Relaxed structures: ZrTi3O8

Biaxial strain was applied to ZrTi3O8 in the (100) plane. Positive strain is tensile. Indices refer to the conventional cell of the ordered crystal (Cm). The atoms and the rest of the lattice relaxed, so that the only stress is the imposed one.

ZrTi3O8 (Cm), relaxed in PBE:
{"group": "Cm", "cell": {"a": 12.544, "b": 3.823, "c": 6.743, "beta": 106.73}, "sites": [["O", "2a", 0.0596, 0, 0.3667], ["O", "2a", 0.1308, 0.5, 0.7091], ["O", "2a", 0.1381, 0, 0.0013], ["O", "2a", 0.2359, 0.5, 0.3436], ["O", "2a", 0.2542, 0, 0.6457], ["O", "2a", 0.3603, 0, 0.3026], ["O", "2a", 0.3736, 0.5, 0.0145], ["O", "2a", 0.4469, 0.5, 0.6281], ["Ti", "2a", 0.0988, 0, 0.7067], ["Ti", "2a", 0.1947, 0, 0.2741], ["Ti", "2a", 0.4027, 0.5, 0.2921], ["Zr", "2a", 0.3045, 0.5, 0.7155]]}

ZrTi3O8 (Cm), +0.8% biaxial strain in the (100) plane, relaxed in PBE:
{"group": "Cm", "cell": {"a": 12.473, "b": 3.853, "c": 6.797, "beta": 107.17}, "sites": [["O", "2a", 0.0596, 0, 0.3668], ["O", "2a", 0.1309, 0.5, 0.7091], ["O", "2a", 0.1377, 0, 0.0008], ["O", "2a", 0.2353, 0.5, 0.3428], ["O", "2a", 0.2557, 0, 0.6485], ["O", "2a", 0.36, 0, 0.302], ["O", "2a", 0.3725, 0.5, 0.015], ["O", "2a", 0.4471, 0.5, 0.6268], ["Ti", "2a", 0.1, 0, 0.7083], ["Ti", "2a", 0.1945, 0, 0.2729], ["Ti", "2a", 0.4018, 0.5, 0.2911], ["Zr", "2a", 0.3049, 0.5, 0.7159]]}

ZrTi3O8 (Cm), +1.6% biaxial strain in the (100) plane, relaxed in PBE:
{"group": "Cm", "cell": {"a": 12.399, "b": 3.884, "c": 6.851, "beta": 107.54}, "sites": [["O", "2a", 0.0598, 0, 0.3669], ["O", "2a", 0.1309, 0.5, 0.7091], ["O", "2a", 0.1372, 0, 0], ["O", "2a", 0.2347, 0.5, 0.3416], ["O", "2a", 0.2572, 0, 0.652], ["O", "2a", 0.3598, 0, 0.3014], ["O", "2a", 0.3716, 0.5, 0.0156], ["O", "2a", 0.4471, 0.5, 0.6253], ["Ti", "2a", 0.1011, 0, 0.7098], ["Ti", "2a", 0.1944, 0, 0.2715], ["Ti", "2a", 0.4009, 0.5, 0.2901], ["Zr", "2a", 0.3052, 0.5, 0.7168]]}

ZrTi3O8 (Cm), +2.4% biaxial strain in the (100) plane, relaxed in PBE:
{"group": "Cm", "cell": {"a": 12.322, "b": 3.915, "c": 6.905, "beta": 107.85}, "sites": [["O", "2a", 0.0602, 0, 0.367], ["O", "2a", 0.1308, 0.5, 0.7089], ["O", "2a", 0.1366, 0, 0.999], ["O", "2a", 0.2341, 0.5, 0.3398], ["O", "2a", 0.2588, 0, 0.6563], ["O", "2a", 0.3596, 0, 0.3008], ["O", "2a", 0.371, 0.5, 0.0163], ["O", "2a", 0.447, 0.5, 0.6236], ["Ti", "2a", 0.1021, 0, 0.7112], ["Ti", "2a", 0.1941, 0, 0.2696], ["Ti", "2a", 0.4001, 0.5, 0.2893], ["Zr", "2a", 0.3056, 0.5, 0.7183]]}

ZrTi3O8 (Cm), +2.4% biaxial strain in the (100) plane, other dimensions held, relaxed in PBE:
{"group": "Cm", "cell": {"a": 12.569, "b": 3.915, "c": 6.905, "beta": 107.11}, "sites": [["O", "2a", 0.0588, 0, 0.3636], ["O", "2a", 0.1314, 0.5, 0.7094], ["O", "2a", 0.1392, 0, 0.0016], ["O", "2a", 0.2362, 0.5, 0.3435], ["O", "2a", 0.2559, 0, 0.6533], ["O", "2a", 0.359, 0, 0.3004], ["O", "2a", 0.3693, 0.5, 0.014], ["O", "2a", 0.4482, 0.5, 0.6296], ["Ti", "2a", 0.1003, 0, 0.7114], ["Ti", "2a", 0.1956, 0, 0.271], ["Ti", "2a", 0.4019, 0.5, 0.2873], ["Zr", "2a", 0.304, 0.5, 0.715]]}
